Relaxed structures: CdCr2S4

In CdCr2S4, every Cd atom was replaced by Mg or Mn. Each began in the structure of CdCr2S4, and the atoms and the lattice relaxed within its symmetry.

CdCr2S4 (Fd-3m), spin-polarized, relaxed in r2SCAN (VASP):
{"group": "Fd-3m", "origin": 2, "cell": {"a": 10.286}, "sites": [["Cd", "8a", 0.125, 0.125, 0.125], ["Cr", "16d", 0, 0, 0.5], ["S", "32e", 0.0153, 0.0153, 0.7347]]}

MgCr2S4 (Fd-3m), spin-polarized, relaxed in r2SCAN (VASP):
{"group": "Fd-3m", "origin": 2, "cell": {"a": 10.17}, "sites": [["Cr", "16d", 0, 0, 0.5], ["Mg", "8a", 0.125, 0.125, 0.125], ["S", "32e", 0.0125, 0.0125, 0.7375]]}

MgCr2S4 (Fd-3m), spin-polarized, relaxed in PBEsol (VASP):
{"group": "Fd-3m", "origin": 2, "cell": {"a": 10.072}, "sites": [["Cr", "16d", 0, 0, 0.5], ["Mg", "8a", 0.125, 0.125, 0.125], ["S", "32e", 0.0137, 0.0137, 0.7363]]}

MnCr2S4 (Fd-3m), spin-polarized, not the ground state, relaxed in r2SCAN (VASP):
{"group": "Fd-3m", "origin": 2, "cell": {"a": 10.124}, "sites": [["Cr", "16d", 0, 0, 0.5], ["Mn", "8a", 0.125, 0.125, 0.125], ["S", "32e", 0.011, 0.011, 0.739]]}

MnCr2S4 (Fd-3m), spin-polarized, not the ground state, relaxed in PBEsol (VASP):
{"group": "Fd-3m", "origin": 2, "cell": {"a": 9.965}, "sites": [["Cr", "16d", 0, 0, 0.5], ["Mn", "8a", 0.125, 0.125, 0.125], ["S", "32e", 0.0106, 0.0106, 0.7394]]}

MgCr2S4 (Fd-3m), held on the lattice of CdCr2S4, spin-polarized, relaxed in r2SCAN (VASP):
{"group": "Fd-3m", "origin": 2, "cell": {"a": 10.286}, "sites": [["Cr", "16d", 0, 0, 0.5], ["Mg", "8a", 0.125, 0.125, 0.125], ["S", "32e", 0.013, 0.013, 0.737]]}

MgCr2S4 (Fd-3m), held on the lattice of CdCr2S4, spin-polarized, relaxed in PBEsol (VASP):
{"group": "Fd-3m", "origin": 2, "cell": {"a": 10.157}, "sites": [["Cr", "16d", 0, 0, 0.5], ["Mg", "8a", 0.125, 0.125, 0.125], ["S", "32e", 0.0141, 0.0141, 0.7359]]}
